Relaxed structures: TlGaSeTe

Biaxial strain was applied to TlGaSeTe in the (0001) plane. Positive strain is tensile. The atoms and the rest of the lattice relaxed, so that the only stress is the imposed one.

TlGaSeTe (P3m1), relaxed in PBE+D3(BJ) (GPAW):
{"group": "P3m1", "cell": {"a": 4.094, "c": 16.585}, "sites": [["Ga", "1b", "1/3", "2/3", 0.6659], ["Ga", "1c", "2/3", "1/3", 0.1649], ["Se", "1b", "1/3", "2/3", 0.1038], ["Se", "1b", "1/3", "2/3", 0.4066], ["Te", "1c", "2/3", "1/3", 0.5896], ["Te", "1c", "2/3", "1/3", 0.9209], ["Tl", "1b", "1/3", "2/3", 0.8239], ["Tl", "1c", "2/3", "1/3", 0.3244]]}

TlGaSeTe (P3m1), -1.2% biaxial strain in the (0001) plane, relaxed in PBE+D3(BJ) (GPAW):
{"group": "P3m1", "cell": {"a": 4.045, "c": 16.743}, "sites": [["Ga", "1b", "1/3", "2/3", 0.6654], ["Ga", "1c", "2/3", "1/3", 0.1665], ["Se", "1b", "1/3", "2/3", 0.1042], ["Se", "1b", "1/3", "2/3", 0.4078], ["Te", "1c", "2/3", "1/3", 0.5885], ["Te", "1c", "2/3", "1/3", 0.9211], ["Tl", "1b", "1/3", "2/3", 0.822], ["Tl", "1c", "2/3", "1/3", 0.3244]]}

TlGaSeTe (P3m1), -2.4% biaxial strain in the (0001) plane, relaxed in PBE+D3(BJ) (GPAW):
{"group": "P3m1", "cell": {"a": 3.996, "c": 16.862}, "sites": [["Ga", "1b", "1/3", "2/3", 0.6654], ["Ga", "1c", "2/3", "1/3", 0.1675], ["Se", "1b", "1/3", "2/3", 0.1039], ["Se", "1b", "1/3", "2/3", 0.4088], ["Te", "1c", "2/3", "1/3", 0.5878], ["Te", "1c", "2/3", "1/3", 0.9215], ["Tl", "1b", "1/3", "2/3", 0.8209], ["Tl", "1c", "2/3", "1/3", 0.3242]]}

TlGaSeTe (P3m1), -3.6% biaxial strain in the (0001) plane, relaxed in PBE+D3(BJ) (GPAW) (doubtful):
{"group": "P3m1", "cell": {"a": 3.947, "c": 16.981}, "sites": [["Ga", "1b", "1/3", "2/3", 0.6659], ["Ga", "1c", "2/3", "1/3", 0.1683], ["Se", "1b", "1/3", "2/3", 0.1037], ["Se", "1b", "1/3", "2/3", 0.4093], ["Te", "1c", "2/3", "1/3", 0.5874], ["Te", "1c", "2/3", "1/3", 0.9218], ["Tl", "1b", "1/3", "2/3", 0.8202], ["Tl", "1c", "2/3", "1/3", 0.3236]]}

TlGaSeTe (P3m1), -3.6% biaxial strain in the (0001) plane, other dimensions held, relaxed in PBE+D3(BJ) (GPAW) (doubtful):
{"group": "P3m1", "cell": {"a": 3.947, "c": 16.582}, "sites": [["Ga", "1b", "1/3", "2/3", 0.6649], ["Ga", "1c", "2/3", "1/3", 0.1662], ["Se", "1b", "1/3", "2/3", 0.1006], ["Se", "1b", "1/3", "2/3", 0.4117], ["Te", "1c", "2/3", "1/3", 0.5852], ["Te", "1c", "2/3", "1/3", 0.9253], ["Tl", "1b", "1/3", "2/3", 0.8219], ["Tl", "1c", "2/3", "1/3", 0.3243]]}
